Relaxed structures: Y5InTe4

Films of Y5InTe4 were cut with (001) or (100) faces. Each has the bulk's composition, and bare surfaces. Indices refer to the conventional cell of the ordered crystal (I4/m). The in-plane lattice was held at the bulk's, and all atoms relaxed.

Y5InTe4 (I4/m), relaxed in PBEsol:
{"group": "I4/m", "cell": {"a": 9.648, "c": 6.088}, "sites": [["In", "2b", 0, 0, 0.5], ["Te", "8h", 0.0968, 0.698, 0], ["Y", "2a", 0, 0, 0], ["Y", "8h", 0.0986, 0.707, 0.5]]}

The (001) surface of Y5InTe4 (I4/m), 9.1 Å film, relaxed in r2SCAN:
30
Lattice="9.8042 0 0 0 9.8042 0 0 0 19.0881" pbc="T T F"
In 0 0 6.339
Te 5.844 1.946 6.291
Te 1.946 3.96 6.291
Te 7.858 5.844 6.291
Te 3.96 7.858 6.291
Y 2.838 0.962 6.598
Y 8.842 2.838 6.598
Y 0.962 6.966 6.598
Y 6.966 8.842 6.598
Y 4.902 4.902 6.662
Y 0 0 9.544
Te 2.987 0.93 9.544
Y 5.865 2.071 9.544
Te 8.874 2.987 9.544
Y 2.071 3.939 9.544
In 4.902 4.902 9.544
Y 7.733 5.865 9.544
Te 0.93 6.818 9.544
Y 3.939 7.733 9.544
Te 6.818 8.874 9.544
Y 4.902 4.902 12.426
Y 2.838 0.962 12.49
Y 8.842 2.838 12.49
Y 0.962 6.966 12.49
Y 6.966 8.842 12.49
In 0 0 12.749
Te 5.844 1.946 12.797
Te 1.946 3.96 12.797
Te 7.858 5.844 12.797
Te 3.96 7.858 12.797

The (001) surface of Y5InTe4 (I4/m), 9.1 Å film, relaxed in PBEsol:
30
Lattice="9.648 0 0 0 9.648 0 0 0 19.0881" pbc="T T F"
Te 5.764 1.915 6.326
Te 1.915 3.884 6.326
Te 7.733 5.764 6.326
Te 3.884 7.733 6.326
In 0 0 6.389
Y 2.832 0.958 6.642
Y 8.69 2.832 6.642
Y 0.958 6.816 6.642
Y 6.816 8.69 6.642
Y 4.824 4.824 6.68
Y 0 0 9.544
Te 2.934 0.918 9.544
Y 5.777 2.015 9.544
Te 8.73 2.934 9.544
Y 2.015 3.871 9.544
In 4.824 4.824 9.544
Y 7.633 5.777 9.544
Te 0.918 6.714 9.544
Y 3.871 7.633 9.544
Te 6.714 8.73 9.544
Y 2.832 0.958 12.447
Y 8.69 2.832 12.447
Y 4.824 4.824 12.408
Y 0.958 6.816 12.447
Y 6.816 8.69 12.447
In 0 0 12.699
Te 5.764 1.915 12.762
Te 1.915 3.884 12.762
Te 7.733 5.764 12.762
Te 3.884 7.733 12.762

The (100) surface of Y5InTe4 (I4/m), 9.6 Å film, relaxed in r2SCAN:
20
Lattice="9.8042 0 0 0 6.1746 0 0 0 21.8184" pbc="T T F"
Te 8.96 0 6.329
Y 8.946 3.087 6.87
Te 1.987 3.087 7.537
Y 1.955 0 7.695
In 4.931 0 8.185
Y 4.88 3.087 8.525
Y 7.76 0 9.275
Te 7.827 3.087 9.58
Te 0.919 0 10.459
Y 0.92 3.087 10.593
Y 3.982 0 11.226
Te 3.983 3.087 11.359
Te 6.879 0 12.238
Y 6.946 3.087 12.544
Y 0.022 0 13.293
In 9.775 3.087 13.633
Y 2.948 3.087 14.124
Te 2.915 0 14.281
Y 5.76 0 14.948
Te 5.746 3.087 15.489

The (100) surface of Y5InTe4 (I4/m), 9.6 Å film, relaxed in PBEsol:
20
Lattice="9.648 0 0 0 6.0878 0 0 0 21.8184" pbc="T T F"
Te 8.771 0 6.384
Y 8.815 3.044 6.931
Te 2 3.044 7.541
Y 1.876 0 7.744
In 4.853 0 8.253
Y 4.833 3.044 8.56
Y 7.694 0 9.322
Te 7.701 3.044 9.612
Te 0.912 0 10.488
Y 0.928 3.044 10.519
Y 3.896 0 11.3
Te 3.912 3.044 11.33
Te 6.771 0 12.207
Y 6.778 3.044 12.497
Y 9.639 0 13.259
In 9.619 3.044 13.565
Y 2.948 3.044 14.075
Te 2.824 0 14.278
Y 5.657 0 14.887
Te 5.701 3.044 15.434
